SrAuCoP2 (I-4m2)

This crystal was modelled from SrAuCoAs2 (I-4m2; itself made from SrPd2As2 by substitution) by replacing As by P.

We optimised the atoms and lattice with plane-wave PBEsol in VASP, keeping the symmetry. We then ran TPSS (VASP) and all-electron PBE (FLEUR) on the result.

Computing times, on virtual CPUs of a shared server
Method | k-points | One run
PBEsol (VASP) | 9×9×9 | not given
PBE (FLEUR) | 9×9×9 | 17 min on 4 CPUs
TPSS (VASP) | 9×9×9 | not given
One run is the wall time to compute the 5-atom cell from scratch, at fixed geometry with those k-points, plus any analysis of its bands, orbitals and charges, which differs between methods.

The density of states is a broadened average over interpolated bands, and can be 20% or more from the value at the Fermi level itself. The formation energy's elemental references include orthorhombic P. Bulk SrAuCoP2 was computed with parallel spins. At its relaxed geometry under PBEsol, the lower of two antiparallel starts ends within 15 meV per magnetic atom, so the true order is left open.

Property | Method and value
Formation energy (eV/atom) | PBEsol gives −0.491
Spin moment per atom (μB) | PBEsol gives 0.27, TPSS gives 0.33, PBE gives 0.28
Volume per atom (Å³) | PBEsol gives 17.88
Density of states at E_F (states/eV per atom) | PBEsol gives 0.83, TPSS gives 0.55, PBE gives 0.76

It has no band gap in PBEsol, and the states at the Fermi level are mainly Co d. The machine-learned potential SevenNet-0 has no result, as it relaxes the crystal to another structure.

The crystal is tetragonal (I-4m2). Its primitive cell in JSON:
{"lattice_angstrom": [[0.0, -3.9941, 0.0], [-3.9941, 0.0, 0.0], [1.9971, -1.9971, -5.6028]], "species": ["Co", "P", "P", "Sr", "Au"], "fractional": [[0.25, 0.25, 0.5], [0.6309, 0.3691, 0.7381], [0.3691, 0.6309, 0.2619], [0.0, 0.0, 0.0], [0.75, 0.75, 0.5]]}